Relaxed structures: AlB6N7

One point defect at a time was put into AlB6N7: N vacancy (site 3 of 4); Al vacancy; H interstitial. The perfect cell has 56 atoms. Its lattice was held, and the atoms relaxed.

AlB6N7 (C2), relaxed in HSE06:
{"group": "C2", "cell": {"a": 8.268, "b": 3.72, "c": 5.882, "beta": 98.33}, "sites": [["Al", "2b", 0, 0.5694, 0.5], ["B", "4c", 0.0735, 0.0722, 0.2045], ["B", "4c", 0.1441, 0.5795, 0.9336], ["B", "4c", 0.2153, 0.0638, 0.6484], ["N", "2a", 0, 0.3352, 0], ["N", "4c", 0.0757, 0.8497, 0.7394], ["N", "4c", 0.1569, 0.2862, 0.4179], ["N", "4c", 0.2147, 0.8213, 0.1425]]}

AlB6N7 (C2), relaxed in PBEsol:
{"group": "C2", "cell": {"a": 8.289, "b": 3.73, "c": 5.898, "beta": 98.33}, "sites": [["Al", "2b", 0, 0.5695, 0.5], ["B", "4c", 0.0735, 0.0722, 0.2044], ["B", "4c", 0.1441, 0.5794, 0.9335], ["B", "4c", 0.2153, 0.064, 0.6483], ["N", "2a", 0, 0.3356, 0], ["N", "4c", 0.0757, 0.8503, 0.7399], ["N", "4c", 0.1572, 0.2854, 0.4177], ["N", "4c", 0.2147, 0.8212, 0.1426]]}

AlB6N7 (C2), relaxed in r2SCAN+D3(BJ):
{"group": "C2", "cell": {"a": 8.278, "b": 3.724, "c": 5.888, "beta": 98.32}, "sites": [["Al", "2b", 0, 0.5694, 0.5], ["B", "4c", 0.0735, 0.0721, 0.2048], ["B", "4c", 0.144, 0.5797, 0.9336], ["B", "4c", 0.2153, 0.0637, 0.6484], ["N", "2a", 0, 0.3351, 0], ["N", "4c", 0.0756, 0.8492, 0.7389], ["N", "4c", 0.1566, 0.2868, 0.4181], ["N", "4c", 0.2146, 0.8213, 0.1425]]}

A neutral N vacancy (site 3 of 4) in AlB6N7 (C2), 56-atom cell, spin-polarized, relaxed in HSE06:
{"group": "C2", "cell": {"a": 11.764, "b": 7.439, "c": 8.268, "beta": 98.33}, "sites": [["Al", "4c", 0.2495, 0.2168, 0.9999], ["Al", "4c", 0.2498, 0.4627, 0.499], ["B", "4c", 0.0265, 0.9633, 0.3448], ["B", "4c", 0.032, 0.4582, 0.3574], ["B", "4c", 0.034, 0.2111, 0.8574], ["B", "4c", 0.0346, 0.7091, 0.8572], ["B", "4c", 0.1018, 0.4636, 0.0746], ["B", "4c", 0.1019, 0.7155, 0.5732], ["B", "4c", 0.102, 0.9641, 0.0724], ["B", "4c", 0.1077, 0.2131, 0.5885], ["B", "4c", 0.1722, 0.7199, 0.2836], ["B", "4c", 0.1741, 0.2158, 0.2867], ["B", "4c", 0.177, 0.4699, 0.786], ["B", "4c", 0.1785, 0.9675, 0.786], ["N", "2a", 0, 0.333, 0], ["N", "2a", 0, 0.8319, 0], ["N", "2b", 0, 0.582, 0.5], ["N", "4c", 0.0696, 0.5891, 0.2153], ["N", "4c", 0.0697, 0.0898, 0.2127], ["N", "4c", 0.073, 0.3404, 0.7185], ["N", "4c", 0.0739, 0.8387, 0.7175], ["N", "4c", 0.1261, 0.8312, 0.4244], ["N", "4c", 0.1273, 0.3183, 0.4286], ["N", "4c", 0.1311, 0.075, 0.9245], ["N", "4c", 0.1314, 0.5753, 0.9264], ["N", "4c", 0.2071, 0.3555, 0.1581], ["N", "4c", 0.2078, 0.858, 0.1565], ["N", "4c", 0.2095, 0.6067, 0.6556], ["N", "4c", 0.2133, 0.107, 0.6602]]}

A neutral N vacancy (site 3 of 4) in AlB6N7 (C2), 56-atom cell, spin-polarized, relaxed in PBEsol:
{"group": "C2", "cell": {"a": 11.796, "b": 7.46, "c": 8.289, "beta": 98.33}, "sites": [["Al", "4c", 0.2495, 0.2167, 0.9999], ["Al", "4c", 0.2498, 0.4628, 0.4989], ["B", "4c", 0.0271, 0.9625, 0.3446], ["B", "4c", 0.0321, 0.4585, 0.3572], ["B", "4c", 0.034, 0.2111, 0.8572], ["B", "4c", 0.0347, 0.7091, 0.8573], ["B", "4c", 0.1017, 0.4635, 0.0746], ["B", "4c", 0.1018, 0.7154, 0.5732], ["B", "4c", 0.102, 0.964, 0.0724], ["B", "4c", 0.108, 0.2142, 0.588], ["B", "4c", 0.1723, 0.7198, 0.2836], ["B", "4c", 0.1743, 0.2157, 0.2867], ["B", "4c", 0.1771, 0.4698, 0.7861], ["B", "4c", 0.1784, 0.9674, 0.7858], ["N", "2a", 0, 0.3327, 0], ["N", "2a", 0, 0.8317, 0], ["N", "2b", 0, 0.5818, 0.5], ["N", "4c", 0.0697, 0.5891, 0.2154], ["N", "4c", 0.0698, 0.0897, 0.2129], ["N", "4c", 0.0729, 0.3405, 0.7184], ["N", "4c", 0.0738, 0.8388, 0.7173], ["N", "4c", 0.126, 0.8306, 0.4244], ["N", "4c", 0.1271, 0.3182, 0.4284], ["N", "4c", 0.1308, 0.0746, 0.9243], ["N", "4c", 0.1312, 0.575, 0.9264], ["N", "4c", 0.207, 0.3558, 0.1584], ["N", "4c", 0.2078, 0.8583, 0.1568], ["N", "4c", 0.2093, 0.607, 0.6558], ["N", "4c", 0.213, 0.1074, 0.6602]]}

A neutral N vacancy (site 3 of 4) in AlB6N7 (C2), 56-atom cell, spin-polarized, relaxed in r2SCAN:
{"group": "C2", "cell": {"a": 11.806, "b": 7.466, "c": 8.299, "beta": 98.32}, "sites": [["Al", "4c", 0.2495, 0.2167, 0.9999], ["Al", "4c", 0.25, 0.4631, 0.4991], ["B", "4c", 0.0269, 0.9625, 0.3451], ["B", "4c", 0.032, 0.4581, 0.3575], ["B", "4c", 0.034, 0.2109, 0.8575], ["B", "4c", 0.0346, 0.7089, 0.8574], ["B", "4c", 0.102, 0.4636, 0.0745], ["B", "4c", 0.1021, 0.7154, 0.5731], ["B", "4c", 0.1022, 0.9641, 0.0724], ["B", "4c", 0.1083, 0.2138, 0.5884], ["B", "4c", 0.1722, 0.7198, 0.2834], ["B", "4c", 0.1742, 0.216, 0.2867], ["B", "4c", 0.177, 0.47, 0.786], ["B", "4c", 0.1784, 0.9676, 0.786], ["N", "2a", 0, 0.333, 0], ["N", "2a", 0, 0.832, 0], ["N", "2b", 0, 0.582, 0.5], ["N", "4c", 0.0696, 0.5891, 0.2151], ["N", "4c", 0.0697, 0.0897, 0.2129], ["N", "4c", 0.073, 0.3405, 0.7183], ["N", "4c", 0.0737, 0.8388, 0.7172], ["N", "4c", 0.1266, 0.8309, 0.4245], ["N", "4c", 0.1279, 0.3191, 0.4285], ["N", "4c", 0.1313, 0.0753, 0.9246], ["N", "4c", 0.1317, 0.5756, 0.9264], ["N", "4c", 0.2072, 0.3552, 0.1576], ["N", "4c", 0.2078, 0.8576, 0.1561], ["N", "4c", 0.2096, 0.6063, 0.6554], ["N", "4c", 0.2134, 0.1067, 0.6599]]}

A neutral N vacancy (site 3 of 4) in AlB6N7 (C2), 56-atom cell, spin-polarized, relaxed in r2SCAN+D3(BJ):
{"group": "C2", "cell": {"a": 11.777, "b": 7.448, "c": 8.278, "beta": 98.32}, "sites": [["Al", "4c", 0.2495, 0.2168, 0.9999], ["Al", "4c", 0.2498, 0.4629, 0.4989], ["B", "4c", 0.0267, 0.963, 0.3454], ["B", "4c", 0.032, 0.4582, 0.3575], ["B", "4c", 0.034, 0.211, 0.8575], ["B", "4c", 0.0346, 0.709, 0.8573], ["B", "4c", 0.1019, 0.4636, 0.0745], ["B", "4c", 0.1021, 0.7154, 0.5731], ["B", "4c", 0.1022, 0.9641, 0.0725], ["B", "4c", 0.1079, 0.2133, 0.5883], ["B", "4c", 0.1722, 0.7199, 0.2835], ["B", "4c", 0.1742, 0.2159, 0.2867], ["B", "4c", 0.1771, 0.4699, 0.786], ["B", "4c", 0.1785, 0.9675, 0.786], ["N", "2a", 0, 0.333, 0], ["N", "2a", 0, 0.832, 0], ["N", "2b", 0, 0.582, 0.5], ["N", "4c", 0.0696, 0.0898, 0.2129], ["N", "4c", 0.0696, 0.5891, 0.2152], ["N", "4c", 0.073, 0.3404, 0.7184], ["N", "4c", 0.0738, 0.8388, 0.7172], ["N", "4c", 0.1265, 0.8311, 0.4246], ["N", "4c", 0.1277, 0.3189, 0.4285], ["N", "4c", 0.1313, 0.0752, 0.9247], ["N", "4c", 0.1316, 0.5756, 0.9264], ["N", "4c", 0.2072, 0.3552, 0.1577], ["N", "4c", 0.2078, 0.8576, 0.1562], ["N", "4c", 0.2096, 0.6064, 0.6554], ["N", "4c", 0.2134, 0.1067, 0.6599]]}

A neutral Al vacancy in AlB6N7 (C2), 56-atom cell, spin-polarized, relaxed in HSE06:
{"group": "C2", "cell": {"a": 11.764, "b": 7.439, "c": 8.268, "beta": 98.33}, "sites": [["Al", "2a", 0, 0.4655, 0], ["Al", "2a", 0, 0.9649, 0], ["Al", "2b", 0, 0.2152, 0.5], ["B", "4c", 0.0709, 0.473, 0.7122], ["B", "4c", 0.0731, 0.7159, 0.2198], ["B", "4c", 0.0745, 0.9635, 0.7105], ["B", "4c", 0.0745, 0.2178, 0.2162], ["B", "4c", 0.1451, 0.4678, 0.4248], ["B", "4c", 0.1471, 0.2135, 0.925], ["B", "4c", 0.1472, 0.9605, 0.4304], ["B", "4c", 0.1474, 0.7137, 0.9267], ["B", "4c", 0.2143, 0.7131, 0.6418], ["B", "4c", 0.2167, 0.2107, 0.6438], ["B", "4c", 0.2168, 0.46, 0.1442], ["B", "4c", 0.217, 0.9601, 0.1452], ["N", "4c", 0.0399, 0.1049, 0.841], ["N", "4c", 0.0406, 0.6074, 0.8426], ["N", "4c", 0.0412, 0.3578, 0.3434], ["N", "4c", 0.0413, 0.857, 0.3443], ["N", "4c", 0.1195, 0.3242, 0.0753], ["N", "4c", 0.1195, 0.8255, 0.0776], ["N", "4c", 0.1199, 0.0748, 0.5756], ["N", "4c", 0.1202, 0.5756, 0.5753], ["N", "4c", 0.1782, 0.3405, 0.7835], ["N", "4c", 0.1784, 0.5897, 0.2854], ["N", "4c", 0.1787, 0.8389, 0.7848], ["N", "4c", 0.1791, 0.0877, 0.2866], ["N", "4c", 0.2496, 0.3336, 0.5002], ["N", "4c", 0.25, 0.0824, 0.9996]]}

A neutral Al vacancy in AlB6N7 (C2), 56-atom cell, spin-polarized, relaxed in PBEsol:
{"group": "C2", "cell": {"a": 11.796, "b": 7.46, "c": 8.289, "beta": 98.33}, "sites": [["Al", "2a", 0, 0.4659, 0], ["Al", "2a", 0, 0.965, 0], ["Al", "2b", 0, 0.2152, 0.5], ["B", "4c", 0.071, 0.4737, 0.7113], ["B", "4c", 0.0728, 0.7165, 0.2204], ["B", "4c", 0.0739, 0.9628, 0.71], ["B", "4c", 0.0744, 0.2182, 0.2162], ["B", "4c", 0.145, 0.4684, 0.4255], ["B", "4c", 0.1467, 0.9597, 0.4301], ["B", "4c", 0.1472, 0.2135, 0.925], ["B", "4c", 0.1475, 0.7136, 0.9266], ["B", "4c", 0.2137, 0.7126, 0.6413], ["B", "4c", 0.2167, 0.2105, 0.6437], ["B", "4c", 0.2168, 0.4601, 0.1444], ["B", "4c", 0.2168, 0.9602, 0.1452], ["N", "4c", 0.0399, 0.1056, 0.8407], ["N", "4c", 0.0408, 0.6078, 0.8423], ["N", "4c", 0.0413, 0.3582, 0.3433], ["N", "4c", 0.0414, 0.8573, 0.3439], ["N", "4c", 0.1197, 0.3241, 0.0753], ["N", "4c", 0.1198, 0.8253, 0.0774], ["N", "4c", 0.12, 0.0744, 0.5755], ["N", "4c", 0.1206, 0.5752, 0.5754], ["N", "4c", 0.1784, 0.5897, 0.2854], ["N", "4c", 0.1785, 0.3403, 0.7835], ["N", "4c", 0.1787, 0.8388, 0.7848], ["N", "4c", 0.1789, 0.0876, 0.286], ["N", "4c", 0.2499, 0.3329, 0.5006], ["N", "4c", 0.25, 0.0822, 0.9995]]}

A neutral Al vacancy in AlB6N7 (C2), 56-atom cell, spin-polarized, relaxed in r2SCAN:
{"group": "C2", "cell": {"a": 11.806, "b": 7.466, "c": 8.299, "beta": 98.32}, "sites": [["Al", "2a", 0, 0.4658, 0], ["Al", "2a", 0, 0.9651, 0], ["Al", "2b", 0, 0.2152, 0.5], ["B", "4c", 0.0708, 0.4735, 0.7117], ["B", "4c", 0.0729, 0.7162, 0.22], ["B", "4c", 0.0743, 0.9634, 0.7103], ["B", "4c", 0.0745, 0.2182, 0.2161], ["B", "4c", 0.1448, 0.4682, 0.4251], ["B", "4c", 0.1468, 0.9601, 0.4305], ["B", "4c", 0.147, 0.2136, 0.9251], ["B", "4c", 0.1472, 0.7136, 0.9266], ["B", "4c", 0.214, 0.7128, 0.6414], ["B", "4c", 0.2168, 0.4598, 0.1441], ["B", "4c", 0.2168, 0.2104, 0.6436], ["B", "4c", 0.2169, 0.9599, 0.145], ["N", "4c", 0.0399, 0.1049, 0.8414], ["N", "4c", 0.0405, 0.607, 0.8427], ["N", "4c", 0.0411, 0.3575, 0.3439], ["N", "4c", 0.0413, 0.8572, 0.3439], ["N", "4c", 0.1192, 0.3247, 0.0752], ["N", "4c", 0.1192, 0.8259, 0.0772], ["N", "4c", 0.1196, 0.075, 0.5754], ["N", "4c", 0.1204, 0.5753, 0.5755], ["N", "4c", 0.1784, 0.5897, 0.2857], ["N", "4c", 0.1785, 0.3403, 0.7837], ["N", "4c", 0.1787, 0.8389, 0.7849], ["N", "4c", 0.179, 0.0877, 0.2863], ["N", "4c", 0.2499, 0.3333, 0.5004], ["N", "4c", 0.25, 0.5824, 0.0004]]}

A neutral Al vacancy in AlB6N7 (C2), 56-atom cell, spin-polarized, relaxed in r2SCAN+D3(BJ):
{"group": "C2", "cell": {"a": 11.777, "b": 7.448, "c": 8.278, "beta": 98.32}, "sites": [["Al", "2a", 0, 0.4657, 0], ["Al", "2a", 0, 0.965, 0], ["Al", "2b", 0, 0.2152, 0.5], ["B", "4c", 0.0708, 0.4735, 0.7117], ["B", "4c", 0.0729, 0.7161, 0.2201], ["B", "4c", 0.0743, 0.9633, 0.7102], ["B", "4c", 0.0745, 0.2181, 0.2161], ["B", "4c", 0.1448, 0.4683, 0.4251], ["B", "4c", 0.1468, 0.96, 0.4305], ["B", "4c", 0.147, 0.2135, 0.925], ["B", "4c", 0.1473, 0.7136, 0.9267], ["B", "4c", 0.214, 0.7129, 0.6414], ["B", "4c", 0.2168, 0.2105, 0.6436], ["B", "4c", 0.2168, 0.4599, 0.1442], ["B", "4c", 0.2169, 0.96, 0.1451], ["N", "4c", 0.0398, 0.1048, 0.8413], ["N", "4c", 0.0406, 0.6071, 0.8428], ["N", "4c", 0.0411, 0.3576, 0.3438], ["N", "4c", 0.0412, 0.8568, 0.3443], ["N", "4c", 0.1192, 0.3246, 0.0752], ["N", "4c", 0.1193, 0.8259, 0.0773], ["N", "4c", 0.1196, 0.075, 0.5754], ["N", "4c", 0.1201, 0.5757, 0.5753], ["N", "4c", 0.1784, 0.5897, 0.2856], ["N", "4c", 0.1784, 0.3404, 0.7836], ["N", "4c", 0.1787, 0.8389, 0.7848], ["N", "4c", 0.179, 0.0877, 0.2864], ["N", "4c", 0.2498, 0.3334, 0.5004], ["N", "4c", 0.25, 0.0824, 0.9995]]}

A neutral H interstitial in AlB6N7 (C2), 56-atom cell, spin-polarized, relaxed in PBEsol:
57
Lattice="0.8418 3.7301 -5.8375 0.8418 -3.7301 -5.8375 -8.2886 0 0.0185" pbc="T T T"
B -6.212 0.217 -10.501
N 0.799 -0.6 -10.181
B -0.418 0.214 -9.619
N -5.693 1.013 -9.283
N -1.53 -0.822 -9.207
Al 1.238 -1.648 -8.789
Al -2.909 0.253 -8.753
N -4.272 -0.822 -8.279
N -0.127 1.05 -8.283
B -1.238 -1.64 -7.873
B -5.382 0.216 -7.905
B -1.248 2.079 -7.896
N -6.633 -0.573 -7.394
N -2.463 -2.43 -7.332
N -2.482 1.292 -7.35
B -3.758 -1.607 -7.024
B 0.383 0.25 -7.046
B -3.73 2.131 -6.915
N -0.834 -0.682 -6.668
N -4.978 1.175 -6.666
N -0.845 3.034 -6.678
N -5.005 -2.51 -6.641
B -6.239 -1.578 -6.259
B -2.064 -3.459 -6.21
B -2.074 0.273 -6.224
B -6.218 2.125 -6.218
N 0.803 -2.507 -5.868
N -3.325 -0.634 -5.836
N 0.82 1.219 -5.846
N -3.29 3.073 -5.764
B -4.559 -3.486 -5.454
B -0.43 -1.595 -5.455
B -4.578 0.268 -5.454
B -0.438 2.124 -5.462
N -5.831 -0.687 -5.074
N -1.656 -2.556 -5.001
N -1.666 1.167 -5
N -5.809 3.018 -5.005
B -2.882 -1.627 -4.656
B -7.034 0.235 -4.634
B -2.875 2.105 -4.603
N -4.145 -2.495 -4.374
N -0.028 -0.59 -4.322
N -4.176 1.266 -4.307
B -5.475 -1.851 -4.146
B -1.265 0.208 -3.788
B -5.407 2.064 -3.776
N -2.389 -0.834 -3.404
N -6.506 1.018 -3.38
H -5.288 -1.219 -2.976
Al 0.419 -1.629 -2.926
Al -3.717 0.262 -2.895
N -0.978 1.034 -2.446
N -5.046 -0.621 -2.096
B -6.24 0.272 -1.954
N -7.465 -0.581 -1.5
B -0.471 0.238 -1.208
